Relaxed structures: Mg4HfZrO8

One point defect at a time was put into Mg4HfZrO8: Hf-on-Mg antisite (4-fold site); Hf-on-Mg antisite (6-fold site). The perfect cell has 28 atoms. Its lattice was held, and the atoms relaxed.

A neutral Hf-on-Mg antisite (4-fold site) in Mg4HfZrO8 (C2/m), 28-atom cell, relaxed in r2SCAN:
28
Lattice="0 6.0492 0 -1.7172 3.0246 -5.0691 -10.6954 0 0.1452" pbc="T T T"
Hf -7.084 3.025 -4.891
O -5.289 3.025 -3.878
O -10.641 6.049 -3.868
O -7.981 4.506 -3.785
O -2.671 4.637 -3.825
O -5.172 6.049 -3.818
O -2.671 7.462 -3.825
O -7.981 7.592 -3.785
O -10.535 3.025 -3.654
Mg -1.741 3.025 -3.18
Mg -7.037 6.049 -3.023
Zr -3.615 6.049 -2.553
Zr -8.904 3.025 -2.383
Hf -10.726 6.049 -1.854
Mg -5.377 3.025 -1.832
O -4.385 1.392 -1.184
O -1.735 3.025 -1.16
O -4.385 4.658 -1.184
O -1.866 6.049 -1.226
O -7.265 3.025 -1.129
O -9.77 1.446 -1.001
O -9.77 4.603 -1.001
O -7.07 6.049 -1.012
Mg -2.703 1.513 0.032
Mg -2.703 4.536 0.032
Mg -7.953 1.503 0.106
Hf -10.708 3.025 0.05
Mg -7.953 4.546 0.106

A neutral Hf-on-Mg antisite (4-fold site) in Mg4HfZrO8 (C2/m), 28-atom cell, relaxed in PBEsol:
28
Lattice="0 6.0461 0 -1.7243 3.023 -5.0664 -10.6976 0 0.1308" pbc="T T T"
Hf -7.087 3.023 -4.912
O -5.304 3.023 -3.885
O -10.652 6.046 -3.877
O -7.992 4.494 -3.781
O -2.677 4.624 -3.826
O -5.174 6.046 -3.813
O -2.677 7.468 -3.826
O -7.992 7.598 -3.781
O -10.532 3.023 -3.662
Mg -1.736 3.023 -3.168
Mg -7.041 6.046 -3.024
Zr -3.609 6.046 -2.559
Zr -8.9 3.023 -2.406
Hf -10.731 6.046 -1.863
Mg -5.38 3.023 -1.847
O -4.389 1.391 -1.191
O -1.733 3.023 -1.151
O -4.389 4.655 -1.191
O -1.869 6.046 -1.23
O -7.276 3.023 -1.144
O -9.77 1.464 -1.028
O -9.77 4.582 -1.028
O -7.073 6.046 -1.019
Hf -0.027 3.023 -0.071
Mg -2.706 1.511 0.03
Mg -2.706 4.535 0.03
Mg -7.958 1.502 0.096
Mg -7.958 4.544 0.096

A neutral Hf-on-Mg antisite (6-fold site) in Mg4HfZrO8 (C2/m), 28-atom cell, spin-polarized, relaxed in r2SCAN:
28
Lattice="0 6.0492 0 -1.7172 3.0246 -5.0691 -10.6954 0 0.1452" pbc="T T T"
Hf -7.008 2.981 -4.884
O -10.588 2.986 -3.753
O -5.284 3.014 -3.842
O -7.913 4.539 -3.833
O -2.66 4.671 -3.833
O -10.672 6.03 -3.84
O -5.14 6.053 -3.797
O -2.667 7.449 -3.833
O -7.991 7.593 -3.771
Mg -1.752 3.03 -3.174
Mg -6.972 6.07 -3.049
Zr -3.532 6.049 -2.498
Zr -8.88 3.025 -2.426
Mg -5.313 3.019 -1.823
Mg -10.788 6.028 -1.802
O -4.404 1.378 -1.163
O -1.78 3.035 -1.155
O -4.398 4.65 -1.163
O -1.925 6.045 -1.199
O -7.172 3.063 -1.098
O -9.77 4.506 -1.081
O -9.847 1.51 -1.018
O -7.088 6.069 -1.012
Hf -0.057 3.069 -0.112
Mg -2.674 1.512 0.036
Mg -2.674 4.537 0.036
Hf -8.022 1.512 0.109
Mg -8.022 4.537 0.109

A neutral Hf-on-Mg antisite (6-fold site) in Mg4HfZrO8 (C2/m), 28-atom cell, spin-polarized, relaxed in PBEsol:
28
Lattice="0 6.0461 0 -1.7243 3.023 -5.0664 -10.6976 0 0.1308" pbc="T T T"
Hf -7.016 2.986 -4.905
O -5.298 3.014 -3.853
O -10.588 2.984 -3.757
O -7.936 4.528 -3.821
O -2.661 4.663 -3.832
O -10.682 6.025 -3.847
O -5.143 6.05 -3.796
O -2.669 7.448 -3.831
O -8.01 7.605 -3.76
Mg -1.751 3.026 -3.161
Mg -6.978 6.071 -3.056
Zr -3.537 6.046 -2.501
Zr -8.885 3.023 -2.435
Mg -5.322 3.02 -1.84
Mg -10.793 6.021 -1.814
O -4.412 1.383 -1.169
O -4.404 4.644 -1.17
O -1.93 6.043 -1.205
O -1.775 3.032 -1.148
O -7.183 3.063 -1.113
O -9.761 4.487 -1.11
O -9.834 1.518 -1.049
O -7.089 6.067 -1.023
Hf -0.057 3.06 -0.096
Mg -2.674 1.512 0.033
Mg -2.674 4.535 0.033
Hf -8.023 1.512 0.098
Mg -8.023 4.535 0.098
